Relaxed structures: SnSe2

The amount of V in SnSe2 was varied, by putting it in place of one Sn atom in cells of 27, 18 and 12 atoms. In each cell the atoms and the lattice relaxed.

V substituting for Sn in SnSe2 (P-3m1), 11.1% V, spin-polarized, relaxed in r2SCAN+D3(BJ) (VASP):
{"group": "R-3m", "cell": {"a": 11.442, "c": 18.24}, "sites": [["Se", "18h", 0.1052, 0.2103, 0.9177], ["Se", "18h", 0.1095, 0.5548, 0.9133], ["Se", "18h", 0.1103, 0.2207, 0.5808], ["Sn", "6c", 0, 0, 0.3307], ["Sn", "18f", 0, 0.331, 0], ["V", "3a", 0, 0, 0]]}

V substituting for Sn in SnSe2 (P-3m1), 11.1% V, spin-polarized, relaxed in rev-vdW-DF2 (VASP):
{"group": "R-3m", "cell": {"a": 11.597, "c": 17.587}, "sites": [["Se", "18h", 0.1025, 0.2051, 0.9143], ["Se", "18h", 0.1102, 0.5551, 0.909], ["Se", "18h", 0.1106, 0.2211, 0.5757], ["Sn", "6c", 0, 0, 0.3314], ["Sn", "18f", 0, 0.3305, 0], ["V", "3a", 0, 0, 0]]}

V substituting for Sn in SnSe2 (P-3m1), 25% V, spin-polarized, relaxed in r2SCAN+D3(BJ) (VASP):
{"group": "C2/m", "cell": {"a": 11.594, "b": 7.651, "c": 8.736, "beta": 130.83}, "sites": [["Se", "4i", 0.1988, 0, 0.6689], ["Se", "4i", 0.2161, 0.5, 0.6874], ["Se", "8j", 0.0478, 0.2385, 0.8402], ["Sn", "2b", 0, 0.5, 0], ["Sn", "4f", 0.25, 0.25, 0.5], ["V", "2a", 0, 0, 0]]}

V substituting for Sn in SnSe2 (P-3m1), 25% V, spin-polarized, relaxed in rev-vdW-DF2 (VASP) (doubtful):
{"group": "C2/m", "cell": {"a": 11.289, "b": 7.721, "c": 8.734, "beta": 130.09}, "sites": [["Se", "4i", 0.0212, 0, 0.3068], ["Se", "4i", 0.0217, 0.5, 0.3333], ["Se", "8j", 0.208, 0.2289, 0.1521], ["Sn", "2b", 0, 0.5, 0], ["Sn", "4f", 0.25, 0.25, 0.5], ["V", "2a", 0, 0, 0]]}
